Relaxed structures: HfO2

The crystal structure of HfO2 was changed from P21/c to anatase or P42/nmc. The composition was held, and the atoms and the lattice relaxed within each structure's symmetry.

HfO2 (I41/amd), relaxed in LDA (VASP):
{"group": "I4_1/amd", "origin": 2, "cell": {"a": 3.946, "c": 10.404}, "sites": [["Hf", "4a", 0, 0.25, 0.875], ["O", "8e", 0, 0.25, 0.0773]]}
